Relaxed structures: RuNiAl2

Films of RuNiAl2 with (110) faces were cut to different thicknesses. Each has the bulk's composition, and bare surfaces. The in-plane lattice was held at the bulk's, and all atoms relaxed.

The (110) surface of RuNiAl2 (P4/mmm), 12.6 Å film, relaxed in PBEsol (VASP):
24
Lattice="5.6763 0 0 0 4.2022 0 0 0 23.5054" pbc="T T F"
Ru 2.838 0 6.502
Al 1.399 2.101 6.484
Al 4.277 2.101 6.484
Ni 0 0 6.638
Al 1.426 0 8.588
Al 4.251 0 8.588
Ru 2.838 2.101 8.61
Ni 0 2.101 8.654
Ni 0 0 10.685
Ru 2.838 0 10.696
Al 1.417 2.101 10.71
Al 4.259 2.101 10.71
Al 1.417 0 12.796
Al 4.259 0 12.796
Ni 0 2.101 12.82
Ru 2.838 2.101 12.809
Ni 0 0 14.852
Ru 2.838 0 14.895
Al 1.426 2.101 14.918
Al 4.251 2.101 14.918
Ni 0 2.101 16.868
Al 1.399 0 17.022
Al 4.277 0 17.022
Ru 2.838 2.101 17.003
